Relaxed structures from a DFT study of Hf on Zn's site in ZnSe (F-43m)

They can include metastable forms and reference structures, such as a clean host or a free molecule. Learned potentials proposed many of the starting structures, and made any amorphous part.

A periodic cell (HfSe27Zn26), relaxed in DD-RSH-CAM:
54
Lattice="-8.4998 0 8.4998 0 8.4998 8.4998 -8.4998 8.4998 0" pbc="T T T"
Zn -5.638 5.638 0.027
Zn -2.954 2.964 0.071
Zn -2.889 5.686 2.832
Zn -2.998 0.129 2.975
Zn -8.45 5.577 2.961
Se -4.29 4.249 4.242
Se -7.092 7.124 4.221
Se -9.924 9.948 4.256
Zn -5.667 0.065 5.642
Zn -8.481 2.93 5.627
Zn -5.729 5.671 5.633
Zn -2.871 2.849 5.665
Zn -8.517 8.502 5.665
Zn -2.198 7.819 6.315
Se -7.112 9.945 7.048
Se -9.877 12.709 7.012
Se -7.101 4.269 7.094
Se -9.944 7.085 7.066
Se -4.446 7.1 7.063
Se -12.768 9.922 7.088
Zn -2.552 6.016 8.183
Hf -0.313 8.251 8.365
Zn -5.616 2.923 8.519
Zn -8.526 5.694 8.491
Zn -11.338 8.505 8.495
Zn -5.762 8.525 8.491
Zn -8.537 11.309 8.483
Se -15.606 9.853 9.79
Se -12.62 12.848 9.793
Se -9.939 4.279 9.929
Se -12.782 7.099 9.905
Se -7.121 7.092 9.922
Se -9.957 9.937 9.91
Se -4.317 9.932 9.907
Se -7.128 12.753 9.897
Se -10.021 15.556 10.227
Zn -5.625 5.623 11.203
Zn -8.509 2.798 11.256
Zn -8.543 8.527 11.301
Zn -11.509 11.3 11.319
Zn -5.717 11.353 11.333
Zn -14.112 8.602 11.374
Se -15.484 12.635 12.626
Se -9.871 7.019 12.674
Se -7.132 9.927 12.747
Se -9.991 12.715 12.734
Se -12.583 9.756 12.843
Se -12.83 15.564 12.762
Zn -8.47 5.511 13.981
Zn -14.084 11.194 14.054
Zn -11.353 14.174 14.16
Se -12.816 12.746 15.531
Se -15.555 15.482 15.482
Se -9.966 10.142 15.614
